Relaxed structures: RbGaBiH

In RbGaBiH, a fraction x of the Ga atoms was replaced by Al. Every composition used one cell of 12 atoms with 3 of these sites, and the atoms and the lattice relaxed.

RbGaBiH (P3m1), relaxed in HISS+SOC (our DFT code):
{"group": "P3m1", "cell": {"a": 4.519, "c": 6.361}, "sites": [["Bi", "1c", "2/3", "1/3", 0.5471], ["Ga", "1b", "1/3", "2/3", 0.3994], ["H", "1b", "1/3", "2/3", 0.1431], ["Rb", "1a", 0, 0, 0.9932]]}

RbGaBiH (P3m1), relaxed in LDA (CP2K):
{"group": "P3m1", "cell": {"a": 4.433, "c": 6.021}, "sites": [["Bi", "1c", "2/3", "1/3", 0.5573], ["Ga", "1b", "1/3", "2/3", 0.3967], ["H", "1b", "1/3", "2/3", 0.1273], ["Rb", "1a", 0, 0, 0.0015]]}

Rb3AlGa2Bi3H3 (R3), relaxed in PBEsol (our DFT code):
{"group": "R3", "cell": {"a": 7.775, "c": 18.704}, "sites": [["Al", "3a", 0, 0, 0.4665], ["Bi", "9b", 0.0001, 0.3354, 0.5178], ["Ga", "3a", 0, 0, 0.1323], ["Ga", "3a", 0, 0, 0.7989], ["H", "3a", 0, 0, 0.0444], ["H", "3a", 0, 0, 0.3774], ["H", "3a", 0, 0, 0.711], ["Rb", "9b", 0.0006, 0.6672, 0.6663]]}

Rb3AlGa2Bi3H3 (R3), relaxed in HSE06 (our DFT code):
{"group": "R3", "cell": {"a": 7.811, "c": 19.227}, "sites": [["Al", "3a", 0, 0, 0.7998], ["Bi", "9b", 0.0001, 0.3342, 0.8496], ["Ga", "3a", 0, 0, 0.1326], ["Ga", "3a", 0, 0, 0.4661], ["H", "3a", 0, 0, 0.0472], ["H", "3a", 0, 0, 0.3807], ["H", "3a", 0, 0, 0.7138], ["Rb", "9b", 0.0004, 0.6668, 0.998]]}

Rb3AlGa2Bi3H3 (R3), relaxed in HISS+SOC (our DFT code):
{"group": "R3", "cell": {"a": 7.786, "c": 19.101}, "sites": [["Al", "3a", 0, 0, 0.1337], ["Bi", "9b", 0.0001, 0.3344, 0.1829], ["Ga", "3a", 0, 0, 0.4665], ["Ga", "3a", 0, 0, 0.8], ["H", "3a", 0, 0, 0.0477], ["H", "3a", 0, 0, 0.3811], ["H", "3a", 0, 0, 0.7146], ["Rb", "9b", 0.0006, 0.6669, 0.3302]]}

Rb3AlGa2Bi3H3 (R3), relaxed in LDA (CP2K):
{"group": "R3", "cell": {"a": 7.685, "c": 18.118}, "sites": [["Al", "3a", 0, 0, 0.4667], ["Bi", "9b", 0.0001, 0.335, 0.5191], ["Ga", "3a", 0, 0, 0.1325], ["Ga", "3a", 0, 0, 0.799], ["H", "3a", 0, 0, 0.043], ["H", "3a", 0, 0, 0.3763], ["H", "3a", 0, 0, 0.7094], ["Rb", "9b", 0.0005, 0.6669, 0.6662]]}

Rb3Al2GaBi3H3 (R3), relaxed in PBEsol (our DFT code):
{"group": "R3", "cell": {"a": 7.787, "c": 18.742}, "sites": [["Al", "3a", 0, 0, 0.4668], ["Al", "3a", 0, 0, 0.8], ["Bi", "9b", 0.0018, 0.3351, 0.8512], ["Ga", "3a", 0, 0, 0.1326], ["H", "3a", 0, 0, 0.0449], ["H", "3a", 0, 0, 0.3779], ["H", "3a", 0, 0, 0.7111], ["Rb", "9b", 0, 0.6672, 0.9986]]}

Rb3Al2GaBi3H3 (R3), relaxed in HSE06 (our DFT code):
{"group": "R3", "cell": {"a": 7.817, "c": 19.245}, "sites": [["Al", "3a", 0, 0, 0.5332], ["Al", "3a", 0, 0, 0.8665], ["Bi", "9b", 0.0001, 0.3327, 0.1504], ["Ga", "3a", 0, 0, 0.2003], ["H", "3a", 0, 0, 0.2857], ["H", "3a", 0, 0, 0.6192], ["H", "3a", 0, 0, 0.9524], ["Rb", "9b", 0.0003, 0.6669, 0.0029]]}

Rb3Al2GaBi3H3 (R3), relaxed in LDA (CP2K):
{"group": "R3", "cell": {"a": 7.693, "c": 18.163}, "sites": [["Al", "3a", 0, 0, 0.4671], ["Al", "3a", 0, 0, 0.8002], ["Bi", "9b", 0.0014, 0.3346, 0.8523], ["Ga", "3a", 0, 0, 0.1327], ["H", "3a", 0, 0, 0.0434], ["H", "3a", 0, 0, 0.3769], ["H", "3a", 0, 0, 0.71], ["Rb", "9b", 0.0002, 0.6664, 0.6653]]}

RbAlBiH (P3m1), relaxed in HISS+SOC (our DFT code):
{"group": "P3m1", "cell": {"a": 4.5, "c": 6.39}, "sites": [["Al", "1b", "1/3", "2/3", 0.5968], ["Bi", "1c", "2/3", "1/3", 0.4518], ["H", "1b", "1/3", "2/3", 0.854], ["Rb", "1a", 0, 0, 0.0146]]}

RbAlBiH (P3m1), relaxed in LDA (CP2K):
{"group": "P3m1", "cell": {"a": 4.447, "c": 6.067}, "sites": [["Al", "1b", "1/3", "2/3", 0.4016], ["Bi", "1c", "2/3", "1/3", 0.5563], ["H", "1b", "1/3", "2/3", 0.1316], ["Rb", "1a", 0, 0, 0.9933]]}
